In2Ga3Al3N8 (P3m1)

The starting structure is that of GaN (P6_3mc), with 1/4 of the Ga replaced by In and 3/8 of the Ga replaced by Al in one ordered arrangement.

Method
We optimised the atoms and lattice with plane-wave HSE06 in VASP, keeping the symmetry. We then ran G0W0@HSE06 (VASP) on the result. For comparison we relaxed it with r2SCAN (VASP).

Computing times, on virtual CPUs of a shared Intel Xeon server
Method | k-points | One run
HSE06 (VASP) | 5×5×1 | 12 min on 16 CPUs
r2SCAN (VASP) | 10×10×1 | 3.8 min on 2 CPUs
r2SCAN+rVV10 (VASP) | 10×10×1 | 13 min on 2 CPUs
TASK (VASP) | 10×10×1 | 14 min on 2 CPUs
r2SCANh (VASP) | 6×6×1 | 7.4 min on 16 CPUs
G0W0@HSE06 (VASP) | 3×3×1 | 14 min on 16 CPUs
evGW0@r2SCAN (VASP) | 4×4×1 | 19 min on 16 CPUs
One run is the wall time to compute the 16-atom cell from scratch, at fixed geometry with those k-points, plus any analysis of its bands, orbitals and charges, which differs between methods. Semilocal runs correct the energies, forces and stresses of HSE06 (VASP) for a coarse k-mesh, and a single run's time leaves them out.

The G0W0@HSE06 gap is rough, as its basis and k-mesh aren't fully converged. The HSE06 k-mesh is coarse, which can put its gap about 0.05 eV off.

Structure
data_In2Ga3Al3N8
_symmetry_space_group_name_H-M 'P3m1'
_symmetry_Int_Tables_number 156
_cell_length_a 3.236
_cell_length_b 3.236
_cell_length_c 21.144
_cell_angle_alpha 90
_cell_angle_beta 90
_cell_angle_gamma 120
loop_
_atom_site_label
_atom_site_fract_x
_atom_site_fract_y
_atom_site_fract_z
N1 0.3333 0.6667 0.2127
N2 0 0 0.0968
N3 0.3333 0.6667 0.4784
N4 0 0 0.3335
N5 0.3333 0.6667 0.716
N6 0 0 0.5939
N7 0.3333 0.6667 0.9814
N8 0 0 0.8364
Al1 0.3333 0.6667 0.1236
Al2 0 0 0.5048
Al3 0 0 0.0078
Ga1 0 0 0.2424
Ga2 0.3333 0.6667 0.6238
Ga3 0 0 0.7452
In1 0.3333 0.6667 0.3752
In2 0.3333 0.6667 0.8781

Stability
At 0 K, the machine-learned potential PET-OMat-S finds no imaginary vibration in a supercell of 64 atoms.

Properties
Property | HSE06 | G0W0@HSE06 | r2SCAN
Band gap (eV) | 2.23 | 2.52 | 1.38
Formation energy (eV/atom) | −0.717 | n/a | −0.832
Volume per atom (Å³) | 11.98 | n/a | 12.04
Harmonic-mean electron mass (m_e) | 0.229 | n/a | 0.205

In HSE06 the gap is direct; the valence edge is mainly N p. The self-consistent evGW0@r2SCAN in the program VASP gives a band gap of 2.32 eV.